Relaxed structures: Zr3Ti5N8

The amount of C in Zr3Ti5N8 was varied, by putting it in place of one N atom (site 3 of 4) in cells of 48 and 16 atoms. In each cell the atoms and the lattice relaxed.

Zr3Ti5N8 (R-3m), relaxed in HSE06:
{"group": "R-3m", "cell": {"a": 3.073, "c": 60.267}, "sites": [["N", "6c", 0, 0, 0.0653], ["N", "6c", 0, 0, 0.1895], ["N", "6c", 0, 0, 0.3138], ["N", "6c", 0, 0, 0.4379], ["Ti", "3a", 0, 0, 0], ["Ti", "6c", 0, 0, 0.1243], ["Ti", "6c", 0, 0, 0.2485], ["Zr", "3b", 0, 0, 0.5], ["Zr", "6c", 0, 0, 0.3757]]}

C substituting for N (site 3 of 4) in Zr3Ti5N8 (R-3m), 4.17% C, relaxed in r2SCAN:
48
Lattice="-0.0014 5.3667 -0.0001 4.6455 2.6821 -0.0001 -1.5481 -0.8938 -20.192" pbc="T T T"
Ti -0.009 1.784 -20.189
Ti -1.543 4.472 -20.19
Ti 1.55 4.478 -20.19
N -0.001 0.001 -18.992
N 1.549 2.684 -18.996
N 3.096 5.364 -18.992
Zr -0.001 3.579 -17.625
Zr 3.098 3.578 -17.619
Zr 1.548 6.26 -17.625
N 0.001 1.789 -16.248
N 1.548 4.473 -16.248
N 3.096 7.154 -16.248
Ti 1.548 2.683 -15.06
Ti 0 5.365 -15.054
Ti 3.096 5.368 -15.054
N 1.549 0.895 -13.867
N 0 3.578 -13.867
N 3.097 3.577 -13.863
Ti 0.007 1.793 -12.672
Ti 1.543 4.473 -12.67
Ti 3.094 7.15 -12.67
N 1.542 2.679 -11.477
N 0.005 5.363 -11.479
N 3.096 5.373 -11.48
Zr 1.548 0.894 -10.098
Zr -0.001 3.578 -10.098
Zr 3.098 3.578 -10.139
N -0.007 1.785 -8.743
N 3.098 1.795 -8.744
N 1.555 4.469 -8.744
Ti -0.035 0.021 -7.523
Ti 1.583 2.703 -7.525
Ti 3.097 5.325 -7.523
N 1.549 0.894 -6.333
N -0.001 3.578 -6.333
C 3.097 3.577 -6.332
Ti -0.035 1.769 -5.139
Ti 3.097 1.83 -5.142
Ti 1.583 4.451 -5.142
N -0.006 0.003 -3.922
N 1.554 2.686 -3.923
N 3.095 5.359 -3.922
Zr 1.548 0.894 -2.564
Zr -0.001 3.577 -2.564
Zr 3.095 3.576 -2.522
N 0.006 1.793 -1.186
N 1.541 4.476 -1.183
N 3.095 7.147 -1.183

C substituting for N (site 3 of 4) in Zr3Ti5N8 (R-3m), 4.17% C, relaxed in PBEsol:
48
Lattice="-0.0015 5.3256 0.0001 4.6099 2.6615 0.0002 -1.5373 -0.8876 -20.0613" pbc="T T T"
Ti -0.004 1.773 -20.057
Ti -1.536 4.437 -20.057
Ti 1.535 4.44 -20.057
N -0.001 0 -18.874
N 1.536 2.662 -18.877
N 3.072 5.324 -18.874
Zr 1.536 0.887 -17.509
Zr 3.072 3.549 -17.506
Zr -0.002 3.55 -17.509
N -0.001 1.775 -16.137
N 1.535 4.438 -16.137
N 3.072 7.099 -16.137
Ti 1.536 2.662 -14.959
Ti -0.002 5.325 -14.956
Ti 3.072 5.325 -14.956
N 1.536 0.887 -13.775
N 3.072 3.549 -13.773
N -0.001 3.55 -13.775
Ti 0.002 1.777 -12.589
Ti 1.533 4.438 -12.588
Ti 3.071 7.097 -12.588
N 1.531 2.66 -11.407
N 0.003 5.323 -11.409
N 3.072 5.33 -11.409
Zr 3.073 3.55 -10.061
Zr 1.536 0.887 -10.034
Zr -0.002 3.55 -10.034
N -0.006 1.772 -8.679
N 3.074 1.779 -8.679
N 1.54 4.435 -8.679
Ti -0.023 0.014 -7.479
Ti 1.559 2.675 -7.48
Ti 3.073 5.297 -7.479
N 1.536 0.887 -6.292
C 3.072 3.549 -6.291
N -0.001 3.55 -6.292
Ti -0.024 1.762 -5.103
Ti 3.073 1.802 -5.105
Ti 1.559 4.423 -5.105
N -0.005 0.002 -3.905
N 1.54 2.665 -3.906
N 3.072 5.32 -3.905
Zr 1.537 0.887 -2.546
Zr 3.071 3.549 -2.52
Zr -0.001 3.55 -2.546
N 0.004 1.778 -1.174
N 1.531 4.44 -1.172
N 3.072 7.095 -1.172

C substituting for N (site 3 of 4) in Zr3Ti5N8 (R-3m), 4.17% C, relaxed in HSE06 (doubtful: the cells may differ in a second way, such as a distortion that only some of them made, so their differences needn't come from the stated change):
48
Lattice="-0.0014 5.3335 -0.0007 4.6168 2.6655 -0.0015 -1.5341 -0.8857 -20.0956" pbc="T T T"
Ti -0.03 1.761 -20.093
N -0.001 0.006 -18.905
N 1.547 2.671 -18.912
N 3.082 5.329 -18.906
Zr -0.001 3.562 -17.55
Zr 1.543 6.218 -17.551
Zr 3.085 3.559 -17.514
N 0.009 1.783 -16.163
N 1.538 4.449 -16.163
N 3.081 7.108 -16.164
Ti 1.532 2.663 -15.004
Ti 0.016 5.324 -14.982
Ti 3.077 5.353 -14.982
N 1.542 0.892 -13.804
N 0.004 3.557 -13.804
N 3.08 3.557 -13.799
Ti 0.03 1.795 -12.61
Ti 1.522 4.447 -12.604
Ti 3.071 7.095 -12.604
N 1.528 2.66 -11.429
N 0.015 5.328 -11.434
N 3.081 5.35 -11.435
Zr 3.081 3.557 -10.126
Zr 1.542 0.893 -10.042
Zr 0.004 3.556 -10.042
N -0.011 1.772 -8.697
N 3.082 1.792 -8.7
N 1.553 4.44 -8.7
Ti -0.054 0.034 -7.488
Ti 1.595 2.699 -7.489
Ti 3.08 5.269 -7.489
N 0 3.557 -6.303
C 3.079 3.556 -6.303
N 1.539 6.222 -6.304
Ti -0.054 1.747 -5.117
Ti 3.079 1.843 -5.118
Ti 1.596 4.412 -5.118
N -0.011 0.004 -3.907
N 1.551 2.673 -3.91
N 3.075 5.321 -3.909
Zr 1.535 0.891 -2.56
Zr -0.001 3.551 -2.56
Zr 3.079 3.556 -2.479
N 0.013 1.786 -1.176
N 1.524 4.451 -1.17
N 3.076 7.095 -1.171
Ti 0.016 5.34 -0.002
Ti 3.092 5.345 -0.003

C substituting for N (site 3 of 4) in Zr3Ti5N8 (R-3m), 12.5% C, relaxed in r2SCAN:
16
Lattice="1.5527 2.6894 0 -1.5527 2.6894 0 0 -1.7929 20.2172" pbc="T T T"
Ti 0 0 0.014
N 0 3.586 1.209
Zr 0 1.793 2.581
N 0 0 3.949
Ti 0 3.586 5.132
N 0 1.793 6.327
Ti 0 0 7.521
N 0 3.586 8.712
Zr 0 1.793 10.072
N 0 0 11.416
Ti 0 3.586 12.684
C 0 1.793 13.877
Ti 0 0 15.07
N 0 3.586 16.338
Zr 0 1.793 17.684
N 0 0 19.043

C substituting for N (site 3 of 4) in Zr3Ti5N8 (R-3m), 12.5% C, relaxed in PBEsol:
16
Lattice="1.5408 2.6688 0 -1.5408 2.6688 0 0 -1.7792 20.0822" pbc="T T T"
Ti 0 0 0.014
N 0 3.558 1.196
Zr 0 1.779 2.564
N 0 0 3.929
Ti 0 3.558 5.099
N 0 1.779 6.286
Ti 0 0 7.472
N 0 3.558 8.647
Zr 0 1.779 10.006
N 0 0 11.353
Ti 0 3.558 12.591
C 0 1.779 13.784
Ti 0 0 14.976
N 0 3.558 16.215
Zr 0 1.779 17.563
N 0 0 18.92

C substituting for N (site 3 of 4) in Zr3Ti5N8 (R-3m), 12.5% C, relaxed in HSE06:
16
Lattice="1.5419 2.6706 0 -1.5419 2.6706 0 0 -1.7804 20.1339" pbc="T T T"
Ti 0 0 0.008
N 0 3.561 1.201
Zr 0 1.78 2.572
N 0 0 3.94
Ti 0 3.561 5.112
N 0 1.78 6.3
Ti 0 0 7.495
N 0 3.561 8.671
Zr 0 1.78 10.027
N 0 0 11.379
Ti 0 3.561 12.628
C 0 1.78 13.819
Ti 0 0 15.01
N 0 3.561 16.259
Zr 0 1.78 17.613
N 0 0 18.97
